Computed properties of MgAlGaHfO6 (R3)

MgAlGaHfO6 was derived from MgGa2HfO6 (R3) by replacing 50% of the Ga by Al in an ordered pattern.

Structure relaxed by HSE06 in the program VASP. Also run on that structure: RPA@r2SCAN (VASP). Relaxed separately: r2SCAN (VASP).

Computing times, on virtual CPUs of a shared AMD EPYC server
Method | k-points | One run
HSE06 (VASP) | 3×3×3 | 5.9 min on 8 CPUs
r2SCAN (VASP) | 6×6×6 | 2.7 min on 1 CPU
mBJ (VASP) | 6×6×6 | 2.6 min on 1 CPU
r2SCAN-L (VASP) | 6×6×6 | 70 s on 2 CPUs
r2SCAN0 (VASP) | 4×4×4 | 10 min on 16 CPUs
RPA@r2SCAN (VASP) | n/a | 27 min on 16 CPUs
HSE06+BSE (VASP) | 6×6×6 | 12 min on 16 CPUs
One run is the wall time to compute the 10-atom cell from scratch, at fixed geometry with those k-points, plus any analysis of its bands, orbitals and charges, which differs between methods. Semilocal runs correct the energies, forces and stresses of HSE06 (VASP) for a coarse k-mesh, and a single run's time leaves them out. The time of a method with +BSE in its name includes its semilocal bands and screening, but not the run whose gap it borrows. The RPA's time for a cell covers about twenty starts of its program, on the primitive cell and several k-meshes, which count as one run.

The RPA's numerical error is about 5 meV per atom in a crystal with a clear gap and 15 in one without, or at times three times that, so it doesn't resolve smaller differences. The HSE06 k-mesh is coarse, which can put its gap about 0.05 eV off.

data_MgAlGaHfO6
_symmetry_space_group_name_H-M 'R3'
_symmetry_Int_Tables_number 146
_cell_length_a 5.077
_cell_length_b 5.077
_cell_length_c 13.553
_cell_angle_alpha 90
_cell_angle_beta 90
_cell_angle_gamma 120
loop_
_atom_site_label
_atom_site_fract_x
_atom_site_fract_y
_atom_site_fract_z
O1 0.3088 0.0246 0.1087
O2 0.2984 0.3461 0.2712
Mg1 0 0 0.9955
Al1 0 0 0.2074
Ga1 0 0 0.7078
Hf1 0 0 0.497

Hf has 6 O at 2.02 to 2.13 Å; Mg has 6 O at 2.06 to 2.15 Å; Al has 6 O at 1.86 to 2.02 Å.

At 0 K, the machine-learned potential MACE-MPA-0 finds no imaginary vibration in a supercell of 80 atoms. Its HSE06 energy of mixing from MgGa2HfO6 and MgAl2HfO6 in the R3 structure is +5 meV/atom. In RPA@r2SCAN (VASP), at the HSE06 geometry, this crystal's energy of mixing from MgGa2HfO6 and MgAl2HfO6 in the R3 structure is 3.8 meV/atom. Between two structures, the frozen 4f shell of Hf can add up to 5 meV per atom for each 1% by which their volumes differ.

Band gap (eV): HSE06 gives 6.48, r2SCAN gives 5.44
Formation energy (eV/atom): HSE06 gives −2.924, r2SCAN gives −3.089, RPA@r2SCAN gives −3.064
Volume per atom (Å³): HSE06 gives 10.08, r2SCAN gives 10.08
Harmonic-mean electron mass (m_e): r2SCAN gives 0.423

In HSE06 the gap is nearly direct; the conduction edge is mainly O s and Ga s. Excitons were added by the Bethe-Salpeter equation (HSE06+BSE, in VASP), on PBEsol bands moved rigidly to the gap of HSE06. The equation's k-mesh and limited bands can put its refractive index 5% off, or 10% near the absorption edge. HSE06's gap is often 1 to 3 eV too narrow in a wide-gap crystal, and about 1 eV in a thin film, which puts the excitons too low by as much, and an index up to 15% too high. In HSE06+BSE, the mean refractive index at 589 nm is 1.99.